Relaxed structures: Cs2LiScCl6

Biaxial strain was applied to Cs2LiScCl6 in the (10-10) plane. Positive strain is tensile. The atoms and the rest of the lattice relaxed, so that the only stress is the imposed one.

Cs2LiScCl6 (R-3m), relaxed in PBEsol (Quantum ESPRESSO):
{"group": "R-3m", "cell": {"a": 7.207, "c": 35.562}, "sites": [["Cl", "18h", 0.0089, 0.5045, 0.7066], ["Cl", "18h", 0.0171, 0.5085, 0.125], ["Cs", "6c", 0, 0, 0.126], ["Cs", "6c", 0, 0, 0.2897], ["Li", "6c", 0, 0, 0.4113], ["Sc", "3a", 0, 0, 0], ["Sc", "3b", 0, 0, 0.5]]}

Cs2LiScCl6 (R-3m), +1.2% biaxial strain in the (10-10) plane, relaxed in PBEsol (Quantum ESPRESSO):
{"group": "C2/m", "cell": {"a": 12.39, "b": 7.295, "c": 12.687, "beta": 108.98}, "sites": [["Cl", "4i", 0.1166, 0.5, 0.3748], ["Cl", "4i", 0.2027, 0, 0.1189], ["Cl", "8j", 0.0415, 0.2414, 0.8808], ["Cl", "8j", 0.1211, 0.2655, 0.6237], ["Cs", "4i", 0.1245, 0, 0.3772], ["Cs", "4i", 0.2097, 0.5, 0.1307], ["Li", "4i", 0.0881, 0.5, 0.765], ["Sc", "2a", 0, 0, 0], ["Sc", "2d", 0, 0.5, 0.5]]}

Cs2LiScCl6 (R-3m), +2.4% biaxial strain in the (10-10) plane, relaxed in PBEsol (Quantum ESPRESSO):
{"group": "C2/m", "cell": {"a": 12.301, "b": 7.381, "c": 12.809, "beta": 108.6}, "sites": [["Cl", "4i", 0.1165, 0.5, 0.3744], ["Cl", "4i", 0.2033, 0, 0.1179], ["Cl", "8j", 0.042, 0.2394, 0.8815], ["Cl", "8j", 0.1217, 0.2682, 0.6225], ["Cs", "4i", 0.1228, 0, 0.3762], ["Cs", "4i", 0.2085, 0.5, 0.1297], ["Li", "4i", 0.0881, 0.5, 0.7636], ["Sc", "2a", 0, 0, 0], ["Sc", "2d", 0, 0.5, 0.5]]}

Cs2LiScCl6 (R-3m), +3.6% biaxial strain in the (10-10) plane, relaxed in PBEsol (Quantum ESPRESSO):
{"group": "C2/m", "cell": {"a": 12.22, "b": 7.468, "c": 12.933, "beta": 108.25}, "sites": [["Cl", "4i", 0.1159, 0.5, 0.3737], ["Cl", "4i", 0.2039, 0, 0.1172], ["Cl", "8j", 0.0427, 0.2371, 0.8823], ["Cl", "8j", 0.1223, 0.2708, 0.621], ["Cs", "4i", 0.1208, 0, 0.3751], ["Cs", "4i", 0.2067, 0.5, 0.128], ["Li", "4i", 0.0887, 0.5, 0.7617], ["Sc", "2a", 0, 0, 0], ["Sc", "2d", 0, 0.5, 0.5]]}

Cs2LiScCl6 (R-3m), +3.6% biaxial strain in the (10-10) plane, other dimensions held, relaxed in PBEsol (Quantum ESPRESSO):
{"group": "C2/m", "cell": {"a": 12.485, "b": 7.468, "c": 12.968, "beta": 108.72}, "sites": [["Cl", "4i", 0.1139, 0.5, 0.3748], ["Cl", "4i", 0.2017, 0, 0.1172], ["Cl", "8j", 0.0418, 0.2372, 0.8827], ["Cl", "8j", 0.1206, 0.271, 0.6217], ["Cs", "4i", 0.1228, 0, 0.3755], ["Cs", "4i", 0.2075, 0.5, 0.1273], ["Li", "4i", 0.0891, 0.5, 0.762], ["Sc", "2a", 0, 0, 0], ["Sc", "2d", 0, 0.5, 0.5]]}
